Relaxed structures: Hg5STe4

The amount of Bi in Hg5STe4 was varied, by putting it in place of one Te atom (site 1 of 2) in cells of 20 and 10 atoms. In each cell the atoms and the lattice relaxed.

Hg5STe4 (Imm2), relaxed in PBE (CP2K):
{"group": "Imm2", "cell": {"a": 4.645, "b": 23.231, "c": 6.519}, "sites": [["Hg", "2b", 0, 0.5, 0.9666], ["Hg", "4d", 0, 0.089, 0.0071], ["Hg", "4d", 0, 0.2974, 0.0107], ["S", "2a", 0, 0, 0.2526], ["Te", "4d", 0, 0.1947, 0.251], ["Te", "4d", 0, 0.4034, 0.2466]]}

Bi substituting for Te (site 1 of 2) in Hg5STe4 (Imm2), 12.5% Bi, relaxed in PBEsol (VASP):
20
Lattice="-4.4196 -0.0048 -6.5136 -4.4222 0.0125 6.5155 2.2004 11.3664 3.2726" pbc="T T T"
Hg -6.631 0.106 -3.066
Te -4.451 4.444 -1.616
Hg -4.375 2.01 -0.1
Hg -4.426 6.768 -0.093
Hg -0.004 11.361 0.249
Te -6.637 6.877 1.648
Te -2.217 7.042 1.627
S -2.208 11.334 1.639
Te -6.634 2.173 1.651
Bi -2.214 2.301 1.712
Hg -2.231 4.736 3.148
Hg -6.625 4.554 3.217
Hg -6.668 9.237 3.209
Hg -2.185 9.362 3.257
Te -4.402 4.438 4.926
Te -4.432 9.193 4.932
Te 0.002 9.181 4.975
Hg -4.488 1.951 6.419
Hg -4.431 6.795 6.417
S -2.224 11.28 8.156

Bi substituting for Te (site 1 of 2) in Hg5STe4 (Imm2), 12.5% Bi, relaxed in PBE (CP2K):
20
Lattice="-4.5451 -0.0066 -6.6631 -4.5477 0.0155 6.665 2.2616 11.6773 3.3514" pbc="T T T"
Hg -6.811 0.127 -3.168
Te -4.569 4.556 -1.645
Hg -0.09 1.94 -0.079
Hg -4.485 2.022 -0.095
Hg -4.555 6.949 -0.093
Hg -0.001 11.673 0.248
Te -6.821 2.242 1.69
Te -6.826 7.069 1.684
Te -2.281 7.229 1.662
S -2.265 11.637 1.673
Bi -2.281 2.401 1.759
Hg -6.809 4.694 3.303
Hg -2.299 4.894 3.262
Hg -6.861 9.505 3.277
Hg -2.249 9.626 3.328
Te -4.56 9.445 5.038
Te -4.536 4.557 5.054
Te 0 9.424 5.08
Hg -4.556 6.985 6.566
S -2.29 11.589 8.337

Bi substituting for Te (site 1 of 2) in Hg5STe4 (Imm2), 25% Bi, relaxed in PBEsol (VASP):
10
Lattice="-4.4304 0 0 0 -0.0201 -6.5326 2.2152 -11.3739 -3.3027" pbc="T T T"
Bi 0 -9.137 -8.184
Hg 0 -6.781 -6.612
Hg 0 -2.123 -6.571
Hg 0 -11.275 -6.361
Te -2.215 -6.915 -4.88
Te -2.215 -2.188 -4.852
Hg -2.215 -9.437 -3.439
Hg -2.215 -4.565 -3.371
Te 0 -4.433 -1.629
S 0 -0.11 -1.644

Bi substituting for Te (site 1 of 2) in Hg5STe4 (Imm2), 25% Bi, relaxed in PBE (CP2K):
10
Lattice="-4.5492 0 0 0 -0.0215 -6.6874 2.2746 -11.6963 -3.3824" pbc="T T T"
Bi 0 -9.356 -8.371
Hg 0 -6.935 -6.735
Hg 0 -2.186 -6.738
Hg 0 -11.56 -6.535
Te -2.275 -7.133 -4.979
Te -2.275 -2.252 -4.981
Hg -2.275 -9.782 -3.493
Hg -2.275 -4.69 -3.472
Te 0 -4.562 -1.684
S 0 -0.127 -1.69
